Relaxed structures: Ag5Cu

In Ag5Cu, one Cu atom in 4 was replaced by Li, Mn or Pt. All runs used one cell of 24 atoms, in which the atoms and the lattice relaxed.

Ag5Cu (P-3m1), relaxed in PBEsol:
{"group": "P-3m1", "cell": {"a": 2.841, "c": 13.612}, "sites": [["Ag", "1b", 0, 0, 0.5], ["Ag", "2d", "1/3", "2/3", 0.3273], ["Ag", "2d", "1/3", "2/3", 0.8462], ["Cu", "1a", 0, 0, 0]]}

Ag5Cu (P-3m1), relaxed in r2SCAN+rVV10:
{"group": "P-3m1", "cell": {"a": 2.853, "c": 13.679}, "sites": [["Ag", "1b", 0, 0, 0.5], ["Ag", "2d", "1/3", "2/3", 0.327], ["Ag", "2d", "1/3", "2/3", 0.8467], ["Cu", "1a", 0, 0, 0]]}

Ag5Cu (P-3m1), relaxed in HSE06:
{"group": "P-3m1", "cell": {"a": 2.901, "c": 13.882}, "sites": [["Ag", "1b", 0, 0, 0.5], ["Ag", "2d", "1/3", "2/3", 0.3276], ["Ag", "2d", "1/3", "2/3", 0.846], ["Cu", "1a", 0, 0, 0]]}

Li substituting for Cu in Ag5Cu (P-3m1), 1 in 4, relaxed in r2SCAN:
{"group": "P-3m1", "cell": {"a": 5.763, "c": 13.751}, "sites": [["Ag", "1b", 0, 0, 0.5], ["Ag", "2d", "1/3", "2/3", 0.3294], ["Ag", "2d", "1/3", "2/3", 0.8489], ["Ag", "3f", 0, 0.5, 0.5], ["Ag", "6i", 0.1669, 0.3337, 0.6731], ["Ag", "6i", 0.1672, 0.3344, 0.1544], ["Cu", "3e", 0, 0.5, 0], ["Li", "1a", 0, 0, 0]]}

Li substituting for Cu in Ag5Cu (P-3m1), 1 in 4, relaxed in PBEsol:
{"group": "P-3m1", "cell": {"a": 5.697, "c": 13.605}, "sites": [["Ag", "1b", 0, 0, 0.5], ["Ag", "2d", "1/3", "2/3", 0.3294], ["Ag", "2d", "1/3", "2/3", 0.8478], ["Ag", "3f", 0, 0.5, 0.5], ["Ag", "6i", 0.1669, 0.3337, 0.6728], ["Ag", "6i", 0.1672, 0.3343, 0.1552], ["Cu", "3e", 0, 0.5, 0], ["Li", "1a", 0, 0, 0]]}

Li substituting for Cu in Ag5Cu (P-3m1), 1 in 4, relaxed in r2SCAN+rVV10:
{"group": "P-3m1", "cell": {"a": 5.726, "c": 13.664}, "sites": [["Ag", "1b", 0, 0, 0.5], ["Ag", "2d", "1/3", "2/3", 0.3293], ["Ag", "2d", "1/3", "2/3", 0.8483], ["Ag", "3f", 0, 0.5, 0.5], ["Ag", "6i", 0.1668, 0.3337, 0.673], ["Ag", "6i", 0.1671, 0.3342, 0.1546], ["Cu", "3e", 0, 0.5, 0], ["Li", "1a", 0, 0, 0]]}

Li substituting for Cu in Ag5Cu (P-3m1), 1 in 4, relaxed in HSE06:
{"group": "P-3m1", "cell": {"a": 5.821, "c": 13.87}, "sites": [["Ag", "1b", 0, 0, 0.5], ["Ag", "2d", "1/3", "2/3", 0.3301], ["Ag", "2d", "1/3", "2/3", 0.8477], ["Ag", "3f", 0, 0.5, 0.5], ["Ag", "6i", 0.1668, 0.3337, 0.6724], ["Ag", "6i", 0.1672, 0.3344, 0.1556], ["Cu", "3e", 0, 0.5, 0], ["Li", "1a", 0, 0, 0]]}

Mn substituting for Cu in Ag5Cu (P-3m1), 1 in 4, spin-polarized, relaxed in r2SCAN:
{"group": "P-3m1", "cell": {"a": 5.749, "c": 13.89}, "sites": [["Ag", "1b", 0, 0, 0.5], ["Ag", "2d", "1/3", "2/3", 0.3298], ["Ag", "2d", "1/3", "2/3", 0.8473], ["Ag", "3f", 0, 0.5, 0.5], ["Ag", "6i", 0.167, 0.3339, 0.6719], ["Ag", "6i", 0.1681, 0.3363, 0.1569], ["Cu", "3e", 0, 0.5, 0], ["Mn", "1a", 0, 0, 0]]}

Mn substituting for Cu in Ag5Cu (P-3m1), 1 in 4, spin-polarized, relaxed in PBEsol:
{"group": "P-3m1", "cell": {"a": 5.684, "c": 13.715}, "sites": [["Ag", "1b", 0, 0, 0.5], ["Ag", "2d", "1/3", "2/3", 0.3295], ["Ag", "2d", "1/3", "2/3", 0.8462], ["Ag", "3f", 0, 0.5, 0.5], ["Ag", "6i", 0.1669, 0.3338, 0.6719], ["Ag", "6i", 0.1678, 0.3355, 0.1567], ["Cu", "3e", 0, 0.5, 0], ["Mn", "1a", 0, 0, 0]]}

Mn substituting for Cu in Ag5Cu (P-3m1), 1 in 4, spin-polarized, relaxed in r2SCAN+rVV10:
{"group": "P-3m1", "cell": {"a": 5.713, "c": 13.8}, "sites": [["Ag", "1b", 0, 0, 0.5], ["Ag", "2d", "1/3", "2/3", 0.3299], ["Ag", "2d", "1/3", "2/3", 0.8468], ["Ag", "3f", 0, 0.5, 0.5], ["Ag", "6i", 0.167, 0.3339, 0.6718], ["Ag", "6i", 0.1681, 0.3362, 0.1572], ["Cu", "3e", 0, 0.5, 0], ["Mn", "1a", 0, 0, 0]]}

Mn substituting for Cu in Ag5Cu (P-3m1), 1 in 4, spin-polarized, relaxed in HSE06:
{"group": "P-3m1", "cell": {"a": 5.806, "c": 14.024}, "sites": [["Ag", "1b", 0, 0, 0.5], ["Ag", "2d", "1/3", "2/3", 0.3306], ["Ag", "2d", "1/3", "2/3", 0.8462], ["Ag", "3f", 0, 0.5, 0.5], ["Ag", "6i", 0.167, 0.334, 0.6711], ["Ag", "6i", 0.1682, 0.3364, 0.1583], ["Cu", "3e", 0, 0.5, 0], ["Mn", "1a", 0, 0, 0]]}

Pt substituting for Cu in Ag5Cu (P-3m1), 1 in 4, relaxed in r2SCAN:
{"group": "P-3m1", "cell": {"a": 5.727, "c": 13.929}, "sites": [["Ag", "1b", 0, 0, 0.5], ["Ag", "2d", "1/3", "2/3", 0.3283], ["Ag", "2d", "1/3", "2/3", 0.8458], ["Ag", "3f", 0, 0.5, 0.5], ["Ag", "6i", 0.167, 0.3341, 0.6716], ["Ag", "6i", 0.1685, 0.337, 0.1575], ["Cu", "3e", 0, 0.5, 0], ["Pt", "1a", 0, 0, 0]]}

Pt substituting for Cu in Ag5Cu (P-3m1), 1 in 4, relaxed in PBEsol:
{"group": "P-3m1", "cell": {"a": 5.667, "c": 13.768}, "sites": [["Ag", "1b", 0, 0, 0.5], ["Ag", "2d", "1/3", "2/3", 0.3288], ["Ag", "2d", "1/3", "2/3", 0.845], ["Ag", "3f", 0, 0.5, 0.5], ["Ag", "6i", 0.167, 0.3341, 0.6713], ["Ag", "6i", 0.1684, 0.3367, 0.1581], ["Cu", "3e", 0, 0.5, 0], ["Pt", "1a", 0, 0, 0]]}

Pt substituting for Cu in Ag5Cu (P-3m1), 1 in 4, relaxed in r2SCAN+rVV10:
{"group": "P-3m1", "cell": {"a": 5.693, "c": 13.835}, "sites": [["Ag", "1b", 0, 0, 0.5], ["Ag", "2d", "1/3", "2/3", 0.3287], ["Ag", "2d", "1/3", "2/3", 0.8456], ["Ag", "3f", 0, 0.5, 0.5], ["Ag", "6i", 0.167, 0.3341, 0.6715], ["Ag", "6i", 0.1685, 0.337, 0.1579], ["Cu", "3e", 0, 0.5, 0], ["Pt", "1a", 0, 0, 0]]}

Pt substituting for Cu in Ag5Cu (P-3m1), 1 in 4, relaxed in HSE06:
{"group": "P-3m1", "cell": {"a": 5.78, "c": 14.034}, "sites": [["Ag", "1b", 0, 0, 0.5], ["Ag", "2d", "1/3", "2/3", 0.3281], ["Ag", "2d", "1/3", "2/3", 0.8444], ["Ag", "3f", 0, 0.5, 0.5], ["Ag", "6i", 0.167, 0.334, 0.6711], ["Ag", "6i", 0.1679, 0.3358, 0.1575], ["Cu", "3e", 0, 0.5, 0], ["Pt", "1a", 0, 0, 0]]}
